Trigonal CsK3Pb4O6 from first principles

This crystal was derived from K2Pb2O3 (I213) by replacing 25% of the K by Cs in an ordered pattern.

The geometry is from r2SCAN (our DFT code, 500 eV cutoff) under symmetry constraints. Single-point runs followed with G0W0@r2SCAN (VASP).

Computing times, on virtual CPUs of a shared AMD EPYC server
Method | k-points | One run
r2SCAN (our DFT code) | 4×4×4 | 61 s on 1 CPU
r2SCAN+rVV10 (our DFT code) | 4×4×4 | 33 s on 1 CPU
DSH+SOC (our DFT code) | 3×3×3 | 5.9 min on 6 CPUs
HSE06 (our DFT code) | 2×2×2 | 58 s on 1 CPU
G0W0@r2SCAN (VASP) | 2×2×2 | not given
evGW0@PBEsol (VASP) | 2×2×2 | not given
One run is the wall time to compute the 14-atom cell from scratch, at fixed geometry with those k-points, plus any analysis of its bands, orbitals and charges, which differs between methods. One run of DSH+SOC (our DFT code) leaves out the run for its permittivity. Semilocal runs correct the energies, forces and stresses of HSE06 (our DFT code) for a coarse k-mesh, and a single run's time leaves them out.

The G0W0@r2SCAN gap is rough, as its basis and k-mesh aren't fully converged. Spin-orbit coupling is left out of the properties listed below, though the crystal holds Pb.

Property | Method and value
Band gap (eV) | r2SCAN gives 2.12, G0W0@r2SCAN gives 2.80
Formation energy (eV/atom) | r2SCAN gives −1.402
Volume per atom (Å³) | r2SCAN gives 23.22
Mean static permittivity | r2SCAN gives 9.5

In r2SCAN the gap is nearly direct; the valence edge is mainly O p, Pb p and Pb s; the conduction edge is mainly Pb p. The self-consistent evGW0@PBEsol in the program VASP gives a band gap of 2.74 eV. Local-orbital LDA in the program SIESTA disagrees on the volume per atom, giving 21.26 Å³. The machine-learned potential MACE-MPA-0 disagrees on the volume per atom, giving 24.85 Å³.

At 0 K, r2SCAN finds no imaginary vibration at the zone centre. Its r2SCAN energy of mixing from K2Pb2O3 and Cs2Pb2O3 in the I213 structure is +15 meV/atom.

The crystal is trigonal (R3). Its primitive cell in extended XYZ format, in Å:
14
Lattice="-4.3277 4.3277 4.3277 4.3315 -4.3315 4.3353 4.3315 4.3353 -4.3315" pbc="T T T"
O 4.288 2.166 0.259
O 4.444 -2.132 4.13
O 2.169 0.257 4.377
O -2.196 4.124 4.218
O 4.074 4.379 -2.167
O 0.207 4.22 2.198
Cs 2.077 -2.077 2.257
K 1.945 1.971 1.975
K 2.36 1.977 -1.943
K 2.358 -1.945 6.305
Pb -0.005 0.005 4.339
Pb 4.303 -4.302 4.323
Pb 4.302 -0.01 0.031
Pb 0.014 4.36 0.027